NbTiN2 (C2)

NbTiN2 was derived from HfTiN2 (C2; itself made from TiN by substitution) by replacing Hf by Nb.

Method
The DFT code relaxed the cell in PBEsol, with the DFT code's soft PAW datasets, plane waves to 420 eV, Gaussian smearing of 0.1 eV. A copy was also relaxed with the machine-learned potential PET-OMat-S.

Computing times, on virtual CPUs of a shared Intel Xeon (Granite Rapids) server
Method | k-points | One run
PBEsol | 8×8×7 | 3.5 min on 1 CPU
PET-OMat-S | n/a | under 1 s on 1 CPU
One run is the wall time to compute the 12-atom cell from scratch, at fixed geometry with those k-points, plus any analysis of its bands, orbitals and charges, which differs between methods.

The density of states is a broadened average over interpolated bands, and can be 20% or more from the value at the Fermi level itself.

Structure
The crystal is monoclinic (C2). Its primitive cell in POSCAR format:
NbTiN2
1.0
5.2701 -0.0055 -0.0037
-2.6395 4.5614 -0.0037
-0.8786 -1.5218 4.9539
N Ti Nb
6 3 3
Direct
0.2577 0.2494 0.7535
0.7506 0.7423 0.2465
0.5967 0.92 0.758
0.414 0.0992 0.2471
0.08 0.4033 0.242
0.9008 0.586 0.7529
0.001 0.999 0
0.4959 0.5041 0.5
0.67 0.33 0
0.3309 0.6691 0
0.1716 0.8284 0.5
0.8307 0.1693 0.5

Properties
Formation energy (eV/atom): PBEsol gives −1.559, PET-OMat-S gives −1.357
Volume per atom (Å³): PBEsol gives 9.91, PET-OMat-S gives 10.34
Density of states within 0.4 eV of E_F (states/eV per atom): PBEsol gives 0.43

It has no band gap in PBEsol, and the states at the Fermi level are mainly Ti d and Nb d.

Experiment
A sample of this composition has been made, with a cell that fits Fm-3m (Bower et al., 2020).

Stability
At 0 K, PET-OMat-S finds it unstable, with imaginary vibration at the zone centre (down to 136i cm⁻¹).